Relaxed structures: Ba7Bi3O2

One point defect at a time was put into Ba7Bi3O2: O vacancy; Bi vacancy (12-fold site); B interstitial. The perfect cell has 24 atoms. Its lattice was held, and the atoms relaxed.

A neutral O vacancy in Ba7Bi3O2 (I4/mmm), 24-atom cell, relaxed in r2SCAN:
23
Lattice="5.3681 5.3681 0 -5.3681 5.3681 0 2.6841 -2.6841 14.8225" pbc="T T T"
O 0 0 2.512
Ba 0 2.613 2.864
Ba -2.755 5.368 2.864
Ba 2.755 5.368 2.864
Ba 0 8.123 2.864
Bi -2.684 2.684 5.337
Bi 2.684 2.684 5.339
Ba 0 0 6.122
Ba 0 5.368 6.133
Ba -2.684 2.684 8.949
Ba 2.684 2.684 8.959
Bi 0 0 9.556
Bi 0 5.368 9.578
O -2.684 2.684 11.943
O 2.684 2.684 11.93
Ba 2.683 -0.011 11.98
Ba -0.011 2.683 11.98
Ba 5.379 2.685 11.98
Ba 2.685 5.379 11.98
Ba 2.684 2.684 14.634
Ba -2.684 2.684 14.74
Bi 0 0 14.818
Bi 0 5.368 14.819

A neutral O vacancy in Ba7Bi3O2 (I4/mmm), 24-atom cell, relaxed in PBEsol:
23
Lattice="5.3101 5.3101 0 -5.3101 5.3101 0 2.655 -2.655 14.4678" pbc="T T T"
Bi -2.655 2.655 0.01
Bi 2.655 2.655 0.011
O 0 0 2.498
Ba 0.001 2.584 2.792
Ba -2.726 5.311 2.792
Ba 2.726 5.309 2.792
Ba -0.001 8.036 2.792
Bi -2.655 2.655 5.2
Bi 2.655 2.655 5.202
Ba 0 0 5.929
Ba 0 5.31 5.992
Ba -2.655 2.655 8.761
Ba 2.655 2.655 8.768
Bi 0 0 9.325
Bi 0 5.31 9.362
O -2.655 2.655 11.62
O 2.655 2.655 11.62
Ba 2.651 -0.012 11.7
Ba -0.012 2.651 11.7
Ba 5.322 2.659 11.7
Ba 2.659 5.322 11.7
Ba 2.655 2.655 14.265
Ba -2.655 2.655 14.381

A neutral Bi vacancy (12-fold site) in Ba7Bi3O2 (I4/mmm), 24-atom cell, relaxed in r2SCAN:
{"group": "Cmmm", "cell": {"a": 7.592, "b": 29.645, "c": 7.592}, "sites": [["Ba", "2a", 0, 0, 0], ["Ba", "2c", 0, 0.5, 0.5], ["Ba", "4i", 0, 0.2015, 0], ["Ba", "4j", 0, 0.2982, 0.5], ["Ba", "16r", 0.2479, 0.4041, 0.2479], ["Bi", "2b", 0, 0.5, 0], ["Bi", "4i", 0, 0.3213, 0], ["Bi", "4j", 0, 0.1784, 0.5], ["O", "4i", 0, 0.091, 0], ["O", "4j", 0, 0.4089, 0.5]]}

A neutral Bi vacancy (12-fold site) in Ba7Bi3O2 (I4/mmm), 24-atom cell, relaxed in PBEsol:
{"group": "Cmmm", "cell": {"a": 7.51, "b": 28.936, "c": 7.51}, "sites": [["Ba", "2a", 0, 0, 0], ["Ba", "2c", 0, 0.5, 0.5], ["Ba", "4i", 0, 0.2004, 0], ["Ba", "4j", 0, 0.2993, 0.5], ["Ba", "16r", 0.2476, 0.4038, 0.2476], ["Bi", "2b", 0, 0.5, 0], ["Bi", "4i", 0, 0.3214, 0], ["Bi", "4j", 0, 0.1783, 0.5], ["O", "4i", 0, 0.0922, 0], ["O", "4j", 0, 0.4076, 0.5]]}

A neutral B interstitial in Ba7Bi3O2 (I4/mmm), 24-atom cell, relaxed in r2SCAN:
25
Lattice="5.3681 5.3681 0 -5.3681 5.3681 0 2.6841 -2.6841 14.8225" pbc="T T T"
B 0 5.368 2.337
O 0 0 2.469
Ba -0.003 2.628 2.915
Ba -2.741 5.365 2.915
Ba 2.741 5.371 2.915
Ba 0.003 8.109 2.915
O 0 5.368 3.687
Bi -2.684 2.684 5.416
Bi 2.684 2.684 5.385
Ba 0 0 6.07
Ba 0 5.368 6.174
Ba 2.684 2.684 8.946
Ba -2.684 2.684 8.95
Bi 0 0 9.515
Bi 0 5.368 9.627
O 2.684 2.684 11.623
O -2.684 2.684 11.844
Ba 2.679 0.003 11.947
Ba 0.003 2.679 11.947
Ba 5.365 2.689 11.947
Ba 2.689 5.365 11.947
Ba 2.684 2.684 14.579
Bi 0 0 14.711
Bi 0 5.368 14.713
Ba -2.684 2.684 14.79

A neutral B interstitial in Ba7Bi3O2 (I4/mmm), 24-atom cell, relaxed in PBEsol:
25
Lattice="5.3101 5.3101 0 -5.3101 5.3101 0 2.655 -2.655 14.4678" pbc="T T T"
B 0 5.31 2.255
O 0 0 2.461
Ba -0.004 2.596 2.833
Ba -2.714 5.306 2.833
Ba 2.714 5.314 2.833
Ba 0.004 8.024 2.833
O 0 5.31 3.6
Bi 2.655 2.655 5.238
Bi -2.655 2.655 5.279
Ba 0 0 5.876
Ba 0 5.31 6.053
Ba 2.655 2.655 8.727
Ba -2.655 2.655 8.753
Bi 0 0 9.284
Bi 0 5.31 9.428
O 2.655 2.655 11.326
O -2.655 2.655 11.565
Ba 2.645 0 11.666
Ba 0 2.645 11.666
Ba 5.31 2.665 11.666
Ba 2.665 5.31 11.666
Ba 2.655 2.655 14.166
Bi 0 0 14.411
Ba -2.655 2.655 14.423
Bi 0 5.31 14.409
